Relaxed structures from a DFT study of Zr on W's site in WO3 (P21/c)

They can include metastable forms and reference structures, such as a clean host or a free molecule. Learned potentials proposed many of the starting structures, and made any amorphous part.

A periodic cell (O48W15Zr, charge -2), relaxed in r2SCAN:
64
Lattice="0 -10.3897 0 10.5708 0 0.0118 5.0934 -5.1948 7.7434" pbc="T T T"
O 9.266 -6.857 0.036
O 3.945 -6.849 0.043
O 4.014 -1.695 0.023
O 9.241 -1.691 0.028
O 2.457 -10.743 1.571
O 10.131 -10.216 1.61
Zr 1.244 -9.139 1.632
O 7.631 -10.624 1.723
O 4.997 -10.153 1.696
W 6.531 -9.204 1.671
O 2.401 -5.425 1.691
O 7.703 -5.335 1.654
O 5.03 -4.947 1.662
O 10.288 -4.941 1.685
W 1.262 -4.005 1.669
W 6.533 -3.898 1.707
W 3.837 -11.76 2.205
W 9.288 -11.741 2.221
O 8.08 -8.012 2.205
O 5.541 -7.527 2.177
O 10.731 -7.422 2.238
W 3.986 -6.568 2.229
W 9.156 -6.553 2.228
O 8.09 -2.772 2.221
O 10.803 -2.383 2.203
O 5.468 -2.337 2.179
O 2.919 -7.993 2.285
O 2.828 -2.888 2.251
O 6.493 -9.428 3.836
O 11.775 -4.261 3.849
O 6.502 -4.224 3.847
O 3.823 -11.309 3.917
O 9.245 -11.325 3.941
O 11.775 -9.515 3.902
O 3.934 -6.106 3.932
O 9.088 -6.126 3.939
O 7.627 -12.76 5.44
O 4.864 -13.188 5.452
O 12.858 -12.792 5.548
W 6.453 -9.015 5.547
O 10.189 -8.023 5.528
O 12.884 -7.605 5.515
W 6.448 -14.137 5.595
O 10.195 -13.225 5.583
W 11.737 -9.009 5.576
O 4.907 -8.032 5.556
O 7.583 -7.607 5.551
W 11.743 -3.825 5.555
W 9.132 -11.619 6.079
W 14.421 -11.621 6.074
O 5.361 -10.609 6.067
O 10.636 -10.601 6.142
O 7.958 -10.216 6.054
O 13.243 -10.22 6.111
W 9.129 -6.417 6.075
W 14.425 -6.419 6.079
O 5.35 -5.412 6.074
O 10.648 -5.42 6.064
O 7.964 -5.029 6.065
O 13.24 -5.023 6.069
O 6.412 -13.843 7.491
O 11.702 -13.984 7.694
O 6.432 -8.776 7.697
O 11.697 -8.702 7.713

A periodic cell (O48W15Zr), relaxed in r2SCAN:
64
Lattice="0 -10.3897 0 10.5708 0 0.0118 5.0934 -5.1948 7.7434" pbc="T T T"
O 3.919 -6.76 0.147
O 9.144 -1.613 0.058
O 2.337 -9.469 0.375
O 2.274 -10.735 1.181
O 7.641 -5.348 1.594
O 10.222 -4.898 1.642
W 1.178 -3.922 1.647
W 6.553 -3.88 1.636
O 7.52 -10.579 1.739
O 4.856 -10.06 1.657
O 10.061 -10.14 1.729
W 6.454 -9.126 1.665
O 5.003 -4.852 1.69
O 2.388 -5.278 1.752
O 10.719 -7.396 1.935
Zr 11.77 -9.076 2.015
W 3.912 -11.709 2.138
O 8.029 -7.975 2.148
W 9.127 -6.529 2.118
O 2.687 -2.654 2.121
O 5.469 -7.473 2.199
O 7.981 -2.753 2.193
O 5.417 -2.3 2.176
O 10.661 -2.343 2.206
W 9.185 -11.661 2.268
W 3.944 -6.455 2.304
O 2.817 -7.82 2.499
O 6.412 -9.379 3.817
O 9.199 -6.21 3.839
O 6.488 -4.232 3.81
O 11.723 -4.153 3.822
O 3.81 -11.317 3.868
O 9.082 -11.377 4.001
O 11.891 -9.7 3.951
O 4.007 -5.96 4.003
O 10.265 -8.085 5.442
O 12.87 -12.771 5.519
W 6.407 -8.981 5.532
O 7.643 -7.667 5.529
O 12.912 -7.604 5.491
W 6.633 -4.039 5.528
W 11.689 -3.767 5.535
O 10.156 -13.185 5.613
O 4.911 -7.938 5.577
O 4.98 -13.278 5.675
W 11.944 -9.128 5.654
O 7.561 -12.906 5.782
O 8.012 -5.175 5.808
W 3.964 -11.799 6.005
O 5.326 -10.603 6.016
W 9.31 -6.618 5.982
O 10.672 -5.42 5.993
O 7.88 -10.241 6.076
O 13.285 -10.217 6.142
W 14.391 -6.35 6.12
O 13.217 -4.971 6.066
W 9.093 -11.58 6.174
O 10.6 -10.587 6.171
O 5.374 -5.357 6.249
O 11.64 -13.939 7.691
O 14.294 -12.032 7.733
O 6.36 -8.743 7.672
O 11.681 -8.657 7.657
O 9.209 -6.896 7.706

A periodic cell (O48W15Zr, charge +2), relaxed in r2SCAN:
64
Lattice="0 -10.3897 0 10.5708 0 0.0118 5.0934 -5.1948 7.7434" pbc="T T T"
O 4.156 -1.602 0.044
O 3.803 -6.83 0.053
O 9.39 -6.805 0.067
O 2.849 -9.049 0.961
O 2.504 -10.401 1.416
O 10.083 -10.156 1.504
O 7.623 -5.367 1.495
W 6.539 -9.162 1.641
W 1.204 -3.961 1.633
O 7.592 -10.626 1.699
O 2.337 -5.389 1.699
O 4.967 -4.878 1.658
O 10.199 -4.874 1.749
W 6.644 -3.858 1.662
O 5.004 -10.158 1.778
O 5.497 -7.478 2.04
O 2.691 -2.636 2.002
O 8.078 -7.971 2.079
W 4.049 -6.395 2.089
O 10.694 -2.333 2.138
W 3.979 -11.753 2.21
W 9.236 -11.667 2.184
Zr 11.545 -9.087 2.214
O 2.977 -8.229 2.228
W 9.113 -6.476 2.203
O 8.039 -2.801 2.201
O 10.744 -7.313 2.299
O 5.441 -2.402 2.317
O 6.541 -4.412 3.721
O 6.513 -9.28 3.781
O 3.858 -6.203 3.825
O 11.803 -4.081 3.783
O 3.754 -11.387 3.915
O 9.154 -11.313 3.903
O 8.931 -6.123 3.905
O 11.714 -9.743 4.036
W 6.576 -3.994 5.408
O 10.18 -13.131 5.544
O 7.561 -12.881 5.527
W 6.388 -8.963 5.506
O 4.86 -7.978 5.515
O 10.205 -8.019 5.543
O 12.855 -7.657 5.478
W 11.684 -3.769 5.509
O 12.896 -12.796 5.643
O 4.984 -13.275 5.658
W 11.873 -9.125 5.747
O 7.57 -7.593 5.65
O 5.297 -10.585 5.924
O 10.565 -5.356 5.9
O 7.852 -10.245 5.99
O 13.16 -5.046 5.973
W 14.525 -11.786 6.079
W 9.057 -11.583 6.082
W 9.216 -6.562 6.056
W 14.363 -6.395 6.058
O 5.297 -5.366 6.1
O 7.871 -5.05 6.127
O 13.214 -10.246 6.193
O 10.524 -10.559 6.259
O 11.626 -14.044 7.657
O 6.302 -8.833 7.651
O 11.655 -8.585 7.703
O 14.23 -6.848 7.741

A periodic cell (O48W15Zr, charge -1, atomic moments summing to 0.8 μB), relaxed in r2SCAN:
64
Lattice="0 -10.3897 0 10.5708 0 0.0118 5.0934 -5.1948 7.7434" pbc="T T T"
O 3.938 -6.846 0.029
O 9.228 -6.833 0.048
O 3.98 -1.662 0.023
O 9.242 -1.676 0.017
O 2.469 -10.72 1.59
O 10.126 -10.224 1.625
O 7.687 -5.351 1.632
O 5.026 -4.942 1.623
W 6.528 -3.9 1.644
O 7.624 -10.629 1.723
O 4.99 -10.153 1.708
W 6.524 -9.208 1.669
O 2.399 -5.417 1.69
O 10.274 -4.942 1.684
W 1.248 -4.009 1.663
Zr 1.223 -9.162 1.812
O 5.477 -2.346 2.132
W 3.853 -11.778 2.218
W 9.267 -11.757 2.218
O 8.071 -8.006 2.212
O 5.536 -7.52 2.159
O 10.719 -7.432 2.178
W 3.981 -6.564 2.216
W 9.132 -6.546 2.222
O 2.823 -2.88 2.242
O 8.075 -2.798 2.184
O 10.79 -2.386 2.201
O 2.907 -7.983 2.283
O 6.485 -9.418 3.837
O 6.477 -4.251 3.774
O 11.771 -4.251 3.849
O 3.856 -11.363 3.939
O 9.222 -11.351 3.937
O 11.762 -9.539 3.92
O 3.941 -6.107 3.919
O 9.082 -6.125 3.936
O 7.612 -12.787 5.42
O 12.876 -12.793 5.547
W 6.448 -9.012 5.547
O 10.17 -8.011 5.535
O 12.868 -7.596 5.497
W 6.48 -3.796 5.483
O 4.923 -13.218 5.596
O 10.199 -13.221 5.588
W 11.73 -8.987 5.594
O 4.892 -8.037 5.555
O 7.567 -7.591 5.556
W 11.751 -3.821 5.555
O 7.946 -10.225 6.036
W 9.137 -11.616 6.07
W 14.403 -11.6 6.093
O 5.351 -10.607 6.077
O 10.629 -10.591 6.136
O 13.24 -10.199 6.105
W 9.122 -6.417 6.072
W 14.438 -6.416 6.069
O 5.362 -5.413 6.053
O 10.626 -5.415 6.062
O 7.944 -4.99 6.079
O 13.234 -5.029 6.054
O 6.508 -13.923 7.532
O 11.702 -13.993 7.692
O 6.424 -8.776 7.694
O 11.699 -8.689 7.664

A periodic cell (O48W15Zr, charge +1, atomic moments summing to 0.8 μB), relaxed in r2SCAN:
64
Lattice="0 -10.3897 0 10.5708 0 0.0118 5.0934 -5.1948 7.7434" pbc="T T T"
O 4.019 -1.683 0.043
O 3.79 -6.892 0.068
O 9.33 -6.823 0.1
O 9.203 -1.623 0.064
O 10.546 -9.417 0.487
O 4.968 -4.996 1.534
O 2.566 -10.674 1.614
O 7.686 -5.348 1.623
O 5.206 -10.259 1.701
W 6.532 -9.04 1.696
O 10.293 -4.876 1.724
W 6.46 -4.015 1.664
W 1.221 -3.846 1.688
O 8.01 -10.45 1.751
O 2.364 -5.394 1.791
O 5.478 -7.548 2.048
O 10.806 -2.162 2.019
W 9.059 -11.873 2.243
W 3.93 -11.772 2.236
Zr 11.931 -9.191 2.151
W 3.839 -6.489 2.193
O 2.82 -2.844 2.243
O 5.504 -2.429 2.203
O 8.076 -7.909 2.252
W 9.231 -6.509 2.274
O 2.919 -8.031 2.364
O 10.753 -7.458 2.355
O 8.06 -2.909 2.359
O 6.509 -9.397 3.81
O 6.426 -4.349 3.759
O 11.709 -4.132 3.833
O 9.246 -11.43 3.94
O 3.886 -11.345 3.938
O 3.974 -6.139 3.899
O 11.657 -9.719 4.049
O 9.081 -6.039 3.964
W 6.398 -3.848 5.443
O 4.888 -13.242 5.533
O 7.566 -12.877 5.51
W 6.53 -9.072 5.535
O 12.883 -7.67 5.497
O 12.903 -12.816 5.581
O 4.909 -8.061 5.616
O 10.189 -7.993 5.562
O 7.593 -7.607 5.552
W 11.813 -3.865 5.567
O 10.22 -13.21 5.688
W 11.682 -8.99 5.718
O 7.92 -10.28 5.973
O 5.344 -5.455 6.024
O 13.213 -5.101 5.953
W 9.161 -11.708 6.117
W 14.405 -11.598 6.137
O 5.344 -10.604 6.055
W 14.467 -6.516 6.076
W 9.079 -6.37 6.113
O 10.593 -5.375 6.078
O 13.21 -10.247 6.179
O 7.867 -5.011 6.173
O 10.555 -10.586 6.293
O 6.18 -14.031 7.717
O 11.805 -14.008 7.71
O 6.478 -8.804 7.705
O 11.715 -8.658 7.71

A periodic cell (O48W15Zr, charge +2), relaxed in r2SCAN:
64
Lattice="0 -10.3897 0 10.5708 0 0.0118 5.0934 -5.1948 7.7434" pbc="T T T"
O 6.67 -3.461 0.036
O 3.805 -6.924 0.061
O 2.478 -10.718 1.577
O 5.142 -10.232 1.629
W 6.469 -9.02 1.617
O 7.693 -5.286 1.641
O 4.945 -5 1.609
O 10.301 -4.879 1.644
W 1.209 -3.844 1.601
O 7.959 -10.471 1.715
O 2.345 -5.47 1.749
Zr 1.346 -9.111 1.925
O 10.855 -2.192 1.901
W 9.071 -1.495 1.858
O 5.453 -7.539 1.996
W 3.89 -11.778 2.117
O 8.044 -7.909 2.113
O 10.717 -7.478 2.135
W 6.396 -4.064 2.093
O 2.864 -2.908 2.126
O 5.537 -2.389 2.112
W 3.786 -6.511 2.151
W 9.183 -6.503 2.152
O 2.923 -8.097 2.43
O 8.117 -2.832 2.394
O 10.122 -9.843 3.483
O 9.624 -11.181 3.704
O 6.507 -9.383 3.723
O 11.733 -4.134 3.747
O 3.877 -11.388 3.829
O 3.968 -6.149 3.88
O 9.13 -6.132 3.866
O 6.403 -4.327 3.854
O 11.509 -9.745 3.959
O 7.595 -12.775 5.447
O 4.887 -13.207 5.503
O 12.874 -12.804 5.503
W 6.603 -9.132 5.456
O 7.584 -7.614 5.486
O 12.851 -7.614 5.497
W 11.848 -3.903 5.485
O 10.191 -13.202 5.573
O 4.918 -8.043 5.554
O 10.169 -8.043 5.568
W 6.439 -14.08 5.845
O 8.005 -10.279 5.83
O 5.34 -10.586 5.941
W 3.96 -6.523 5.876
O 13.247 -5.072 5.89
W 14.38 -11.576 5.999
O 13.194 -10.2 5.953
W 11.707 -8.896 6.035
W 9.1 -6.396 6.012
O 10.615 -5.387 5.961
O 7.919 -5.017 6.017
W 9.243 -11.735 6.127
O 5.331 -5.433 6.078
O 10.607 -10.612 6.315
O 11.75 -14.021 7.623
O 6.351 -13.939 7.631
O 6.508 -8.868 7.613
O 14.34 -11.937 7.716
O 14.267 -6.862 7.741
O 9.105 -6.833 7.712

A periodic cell (O120W39Zr, charge -2), relaxed in r2SCAN:
160
Lattice="5.0934 -10.3897 7.7434 -10.3788 -5.1948 -7.7494 5.4774 -10.3897 -7.7316" pbc="T T T"
Zr -3.655 -14.332 -13.828
O -1.027 -16.584 -11.55
O -3.709 -14.663 -11.573
O -6.384 -11.318 -11.544
W 1.541 -14.192 -9.951
O 0.012 -18.408 -9.903
O -2.587 -17.999 -9.945
W -3.745 -14.195 -9.89
O -5.277 -13.192 -9.902
O 0.006 -13.204 -9.917
O -2.583 -12.799 -9.925
W -1.062 -21.994 -9.404
O -2.233 -20.589 -9.409
W -1.062 -16.797 -9.406
O -4.835 -15.795 -9.361
O 0.46 -15.806 -9.432
O -2.223 -15.402 -9.388
W -6.358 -11.603 -9.399
W -1.064 -11.599 -9.399
O -4.837 -10.6 -9.43
O 0.462 -10.601 -9.391
O -7.528 -10.206 -9.397
O -2.225 -10.207 -9.442
O 1.525 -19.166 -7.782
O 1.507 -13.968 -7.807
O -3.773 -8.773 -7.819
O -1.121 -22.42 -7.701
O -1.112 -17.221 -7.698
O -3.767 -13.948 -7.721
O 4.143 -12.061 -7.71
O -6.413 -12.031 -7.694
O -1.154 -12.01 -7.693
O -6.382 -6.874 -7.727
O -0.099 -20.539 -6.06
W 1.445 -19.583 -6.074
O 5.196 -15.377 -6.066
W 1.475 -14.327 -6.084
O -5.381 -10.177 -6.092
O 5.029 -10.224 -6.085
O -0.12 -10.137 -6.08
W 1.441 -9.194 -6.077
W -3.88 -9.134 -6.098
O -7.904 -5.542 -6.104
O 2.615 -20.977 -6.033
O -2.661 -15.77 -6.036
O 2.6 -15.777 -6.048
O -0.064 -15.37 -6.045
W -3.835 -14.387 -5.999
O -2.696 -10.557 -6.027
O 2.52 -10.626 -6.012
O -5.337 -5.003 -6.048
O -2.303 -18.354 -5.565
O 0.395 -17.969 -5.562
O 2.942 -13.182 -5.581
O 0.339 -12.76 -5.601
O -2.303 -7.979 -5.559
O -4.886 -7.583 -5.61
O 0.374 -7.558 -5.567
O 3.085 -23.558 -5.481
O 0.34 -23.047 -5.486
W -1.198 -22.144 -5.506
O 2.977 -18.381 -5.54
W -1.127 -16.954 -5.539
W 4.107 -16.965 -5.53
O -2.329 -13.146 -5.501
O -4.935 -12.765 -5.525
O 5.661 -12.805 -5.526
W -6.448 -11.763 -5.53
W -1.187 -11.738 -5.53
W 4.171 -11.744 -5.52
O -7.555 -8.098 -5.512
O 2.953 -7.98 -5.542
W -6.527 -6.594 -5.539
W -1.159 -6.58 -5.531
O 1.411 -19.826 -3.923
O -3.882 -14.62 -3.91
O 1.397 -14.601 -3.916
O 6.675 -14.649 -3.9
O -3.901 -9.416 -3.92
O 1.376 -9.407 -3.914
O -3.892 -4.224 -3.928
O 4.136 -21.71 -3.804
O -1.185 -16.568 -3.826
O 4.077 -16.558 -3.818
O 4.081 -11.386 -3.793
O -6.529 -11.294 -3.838
O -1.158 -11.312 -3.822
O -1.207 -6.169 -3.817
O -5.492 -13.157 -2.288
O -2.745 -12.756 -2.298
W 1.349 -19.394 -2.217
W 6.644 -19.4 -2.194
O -0.172 -18.406 -2.221
O 5.106 -18.402 -2.161
O -2.774 -18.003 -2.206
O 2.509 -17.998 -2.199
O 7.782 -17.987 -2.187
W 1.348 -14.204 -2.206
W 6.642 -14.208 -2.199
W -3.936 -14.126 -2.154
O -0.175 -13.198 -2.173
O 5.11 -13.204 -2.167
O 2.505 -12.809 -2.176
W -3.936 -9.006 -2.215
W 1.348 -9.008 -2.202
O -0.18 -8.007 -2.164
O -2.782 -7.604 -2.202
O 2.505 -7.607 -2.189
W 1.356 -3.809 -2.209
O -0.18 -2.821 -2.199
O -2.787 -2.413 -2.222
O 8.146 -20.599 -1.688
W -1.251 -16.792 -1.676
W 4.033 -16.803 -1.66
O -5.033 -15.8 -1.714
O 0.288 -15.808 -1.686
O 5.555 -15.801 -1.663
O -2.393 -15.408 -1.724
O 2.876 -15.404 -1.698
W -1.254 -11.598 -1.672
W 4.031 -11.61 -1.654
O -5.018 -10.6 -1.68
O 0.277 -10.593 -1.657
O -2.412 -10.197 -1.696
O 2.866 -10.21 -1.7
W -1.261 -6.406 -1.669
O 0.262 -5.405 -1.674
O -2.422 -5.009 -1.699
O -3.958 -13.898 -0.254
O 1.317 -13.976 -0.052
O 6.625 -19.161 -0.042
O 3.959 -17.207 0.049
O 6.587 -13.924 -0.05
O -1.332 -12.016 0.033
O 1.358 -8.738 -0.049
O -1.336 -6.822 0.039
O 1.315 -3.55 -0.039
O 3.944 -12.026 0.055
O -0.259 -10.138 1.639
O 2.434 -15.762 1.692
O 7.687 -15.743 1.654
O 5.021 -15.353 1.689
W 1.245 -14.382 1.661
W 6.537 -14.341 1.659
O 2.411 -10.57 1.694
O 5.011 -10.179 1.695
W 1.264 -9.153 1.658
O 2.38 -5.428 1.653
W 1.255 -4.002 1.661
O 2.796 -13.187 2.201
O 5.469 -12.752 2.195
O 0.242 -12.733 2.157
W -1.312 -11.761 2.221
W 3.92 -11.774 2.213
O 2.78 -7.98 2.225
O 0.176 -7.562 2.164
O 6.51 -14.622 3.829
O 1.195 -9.418 3.827
O 3.864 -11.359 3.919
W 3.849 -11.603 6.072

A periodic cell (O120W39Zr), relaxed in r2SCAN:
160
Lattice="5.0934 -10.3897 7.7434 -10.3788 -5.1948 -7.7494 5.4774 -10.3897 -7.7316" pbc="T T T"
Zr -3.711 -14.285 -13.466
O -1.039 -16.522 -11.617
O -6.308 -11.36 -11.57
O -3.664 -14.854 -11.511
O 0.042 -18.413 -9.959
O -2.553 -18.001 -9.968
W 1.588 -14.227 -9.958
O -2.542 -12.824 -9.985
O -5.23 -13.21 -9.938
O 0.046 -13.2 -9.908
W -3.706 -14.192 -9.846
O -2.213 -20.619 -9.519
O 0.487 -15.811 -9.462
W -1.025 -22.03 -9.402
W -1.035 -16.812 -9.429
O -2.185 -15.419 -9.362
W -6.348 -11.598 -9.424
W -0.992 -11.628 -9.387
O -4.82 -10.612 -9.445
O -7.519 -10.227 -9.448
O -2.216 -10.245 -9.424
O -4.833 -15.786 -9.299
O 0.495 -10.597 -9.327
O 1.552 -19.176 -7.802
O 1.547 -13.958 -7.805
O -3.708 -13.926 -7.816
O -3.754 -8.773 -7.804
O -6.335 -6.861 -7.76
O -1.24 -22.336 -7.692
O -1.063 -17.244 -7.725
O 4.109 -12.066 -7.695
O -6.418 -12.008 -7.716
O -1.132 -12.049 -7.689
O -8.041 -5.567 -6.398
O -0.096 -20.5 -6.071
W 1.457 -19.59 -6.094
O -2.665 -15.758 -6.054
O 2.617 -15.785 -6.054
O -0.055 -15.362 -6.076
O 5.216 -15.375 -6.075
W -3.817 -14.377 -6.104
W 1.513 -14.337 -6.088
O -2.685 -10.59 -6.064
O 5.022 -10.2 -6.096
O -5.359 -10.148 -6.063
W -3.809 -9.178 -6.094
W 1.425 -9.203 -6.063
O 2.632 -20.983 -6.026
O 2.511 -10.627 -6.006
O -0.136 -10.158 -6.046
O 0.337 -22.98 -5.736
O -4.891 -12.749 -5.654
O 3.011 -18.385 -5.552
O -2.287 -18.341 -5.608
O 0.44 -17.96 -5.585
W -1.076 -16.958 -5.581
O 2.942 -13.175 -5.554
O 0.354 -12.771 -5.567
O 5.64 -12.794 -5.557
O -2.315 -7.957 -5.568
O -7.613 -7.941 -5.577
O -4.898 -7.56 -5.578
O 0.363 -7.562 -5.564
W -6.414 -6.579 -5.59
W -1.265 -22.111 -5.548
W 4.127 -16.97 -5.53
O -2.327 -13.18 -5.533
W -6.413 -11.762 -5.546
W -1.161 -11.784 -5.503
W 4.167 -11.721 -5.509
O 2.95 -7.987 -5.519
W -1.148 -6.556 -5.542
O 3.067 -23.494 -5.234
O -3.99 -14.573 -3.968
O 1.45 -19.84 -3.93
O -1.118 -16.604 -3.866
O 1.391 -14.616 -3.924
O 6.669 -14.601 -3.928
O -3.851 -9.436 -3.933
O 1.366 -9.435 -3.906
O -3.889 -4.229 -3.936
O 4.221 -21.613 -3.758
O 4.089 -16.559 -3.82
O -6.394 -11.431 -3.817
O -1.232 -11.41 -3.788
O 4.115 -11.359 -3.786
O -1.198 -6.163 -3.83
W 1.428 -19.446 -2.223
W 6.661 -19.397 -2.19
O -0.136 -18.437 -2.225
O 5.139 -18.389 -2.153
O -2.74 -18.045 -2.225
O 2.546 -18.025 -2.205
O 7.842 -18.03 -2.214
W -3.885 -14.333 -2.25
W 1.375 -14.193 -2.222
W 6.682 -14.212 -2.218
O -0.169 -13.209 -2.152
O 2.528 -12.814 -2.215
W -3.906 -9.024 -2.225
W 1.387 -9.033 -2.197
O -0.149 -8.008 -2.151
O -2.741 -7.639 -2.207
O 2.538 -7.636 -2.223
W 1.358 -3.808 -2.227
O -0.167 -2.804 -2.188
O -2.75 -2.418 -2.239
O 5.138 -13.193 -2.15
O -2.776 -12.921 -2.024
O -2.403 -15.513 -1.927
O -5.385 -13.262 -1.947
O 8.171 -20.608 -1.675
W -1.157 -16.877 -1.727
W 4.05 -16.791 -1.664
O 0.295 -15.802 -1.686
O 5.561 -15.788 -1.68
O 2.869 -15.409 -1.703
O -5.014 -10.606 -1.666
O -2.439 -10.274 -1.685
O 2.857 -10.236 -1.702
W -1.22 -6.435 -1.67
O 0.276 -5.41 -1.688
O -2.407 -5.026 -1.72
O -4.988 -15.811 -1.585
W -1.241 -11.641 -1.598
W 4.068 -11.626 -1.639
O 0.246 -10.604 -1.635
O 6.623 -13.943 -0.068
O 1.329 -3.579 -0.063
O 6.628 -19.158 -0.023
O 3.968 -17.191 0.046
O 1.343 -13.938 -0.048
O 1.372 -8.741 -0.048
O -1.308 -6.82 0.04
O -1.306 -12.026 0.115
O 3.921 -12.041 0.062
O -2.889 -14.773 0.459
O -0.303 -15.332 1.649
O 5.034 -10.161 1.628
W 1.253 -3.978 1.647
O 2.406 -15.742 1.694
O 7.677 -15.728 1.706
O 5.021 -15.338 1.672
W 1.241 -14.349 1.655
W 6.521 -14.285 1.651
O 2.435 -10.554 1.717
O -0.24 -10.12 1.656
W 1.266 -9.13 1.661
O 2.436 -5.36 1.721
O 2.796 -13.163 2.238
O 0.24 -12.725 2.191
O 5.477 -12.726 2.153
W 3.903 -11.741 2.216
O 2.807 -7.963 2.205
O 0.216 -7.546 2.174
W -1.306 -11.735 2.287
O 6.483 -14.594 3.805
O 1.204 -9.429 3.837
O 3.939 -11.315 3.923
W 3.838 -11.625 6.098

A periodic cell (O120W39Zr, charge +2), relaxed in r2SCAN:
160
Lattice="5.0934 -10.3897 7.7434 -10.3788 -5.1948 -7.7494 5.4774 -10.3897 -7.7316" pbc="T T T"
Zr -3.931 -14.342 -13.321
O -1.018 -16.497 -11.583
O -6.376 -11.354 -11.552
O -3.733 -14.879 -11.457
O 0.047 -18.399 -9.956
W 1.56 -14.218 -9.969
O -2.55 -17.988 -9.948
O -5.257 -13.201 -9.909
O 0.03 -13.225 -9.929
O -2.582 -12.844 -9.943
W -3.756 -14.193 -9.763
O -2.205 -20.591 -9.451
O -2.216 -10.241 -9.469
W -1.047 -21.985 -9.385
W -1.042 -16.795 -9.394
O 0.491 -15.809 -9.44
W -6.363 -11.566 -9.397
W -1.037 -11.625 -9.427
O -4.823 -10.595 -9.446
O -7.512 -10.187 -9.414
O -4.852 -15.8 -9.267
O -2.198 -15.414 -9.33
O 1.529 -19.194 -7.782
O 1.536 -13.973 -7.802
O -3.76 -13.903 -7.787
O -3.743 -8.759 -7.787
O -1.154 -22.355 -7.675
O -1.06 -17.247 -7.697
O 4.097 -12.117 -7.7
O -6.38 -11.97 -7.685
O -1.101 -12.015 -7.716
O -6.324 -6.853 -7.708
O -7.827 -5.215 -6.343
O 5.008 -10.266 -6.194
O 2.581 -21.07 -6.058
W 1.454 -19.629 -6.079
O -2.684 -15.788 -6.103
O 2.609 -15.809 -6.073
O -0.078 -15.369 -6.074
O 5.237 -15.399 -6.057
W -3.826 -14.41 -6.079
W 1.493 -14.38 -6.097
O -2.679 -10.615 -6.094
W 1.424 -9.226 -6.067
W -3.666 -9.12 -6.073
O -0.118 -20.5 -6.039
O 2.501 -10.654 -6.018
O -0.143 -10.159 -6.007
O -5.314 -10.123 -6.003
O 0.356 -22.962 -5.609
O -2.282 -18.36 -5.584
O 3.001 -18.423 -5.564
O -2.318 -13.203 -5.566
O -4.896 -12.769 -5.565
O 0.365 -12.787 -5.577
O -2.267 -7.966 -5.597
O 2.963 -8.001 -5.554
O -7.669 -7.807 -5.624
O 0.391 -7.563 -5.557
O 3.188 -23.834 -5.545
W -1.293 -22.099 -5.53
O 0.418 -17.964 -5.53
W -1.072 -16.955 -5.543
W 4.119 -17.004 -5.538
O 2.934 -13.211 -5.534
O 5.61 -12.816 -5.529
W -1.15 -11.813 -5.528
W 4.115 -11.789 -5.505
W -6.295 -11.619 -5.545
O -4.888 -7.6 -5.497
W -6.347 -6.574 -5.541
W -1.063 -6.493 -5.547
O -3.904 -14.68 -3.989
O 4.04 -21.867 -3.884
O 1.43 -19.823 -3.93
O 1.395 -14.64 -3.937
O 6.72 -14.582 -3.929
O -3.81 -9.428 -3.923
O 1.411 -9.408 -3.909
O -3.871 -4.234 -3.943
O 4.065 -16.573 -3.836
O -1.213 -16.54 -3.841
O -6.435 -11.387 -3.811
O -1.245 -11.437 -3.809
O 4.088 -11.35 -3.801
O -1.185 -6.162 -3.832
W -3.933 -14.305 -2.289
W 1.382 -19.405 -2.226
W 6.662 -19.388 -2.197
O -0.147 -18.39 -2.205
O 5.143 -18.389 -2.188
O -2.754 -18.005 -2.191
O 2.544 -18.021 -2.185
O 7.835 -18.01 -2.157
W 1.363 -14.212 -2.235
W 6.664 -14.184 -2.222
O -0.168 -13.216 -2.183
O 5.138 -13.182 -2.175
O 2.525 -12.828 -2.22
W -3.914 -9.006 -2.219
W 1.366 -9.01 -2.2
O -0.157 -8.01 -2.17
O -2.743 -7.623 -2.181
O 2.526 -7.618 -2.156
W 1.348 -3.797 -2.216
O -0.161 -2.782 -2.206
O -2.759 -2.418 -2.23
O -5.405 -13.252 -2.059
O -2.794 -12.911 -2.071
O 5.561 -21.01 -1.75
W -1.229 -16.827 -1.664
W 4.056 -16.79 -1.672
O 0.26 -15.79 -1.693
O 5.57 -15.776 -1.709
O 2.868 -15.422 -1.707
W -1.244 -11.628 -1.671
O -4.998 -10.609 -1.687
O 0.254 -10.614 -1.689
O -2.416 -10.256 -1.701
O 2.851 -10.235 -1.677
W -1.237 -6.412 -1.66
O 0.281 -5.401 -1.701
O -2.4 -5.02 -1.703
O 8.158 -20.612 -1.649
O -5.003 -15.777 -1.565
O -2.455 -15.438 -1.639
W 4.025 -11.624 -1.622
O 1.372 -13.964 -0.062
O 6.619 -13.917 -0.053
O 1.303 -3.571 -0.055
O 6.579 -19.209 -0.035
O 4.02 -17.186 0.039
O 1.345 -8.76 -0.028
O -1.288 -6.821 0.047
O 3.906 -12.069 0.072
O -1.294 -12.023 0.063
O -2.412 -14.257 0.94
W 1.309 -14.367 1.643
O 5.009 -10.164 1.637
O 2.461 -15.769 1.674
O 7.666 -15.742 1.686
O -0.196 -15.392 1.656
O 5.039 -15.322 1.698
W 6.564 -14.243 1.663
O 2.414 -10.581 1.709
W 1.442 -9.022 1.701
O 2.472 -5.322 1.726
W 1.246 -3.979 1.654
O -0.241 -10.123 1.756
O 0.263 -12.74 2.12
W -1.171 -11.614 2.112
O 2.834 -7.935 2.135
O 5.482 -12.721 2.168
W 3.903 -11.749 2.226
O 0.196 -7.583 2.19
O 2.82 -13.191 2.251
O 6.512 -14.585 3.819
O 1.28 -9.39 3.821
O 3.923 -11.313 3.925
W 3.82 -11.627 6.107
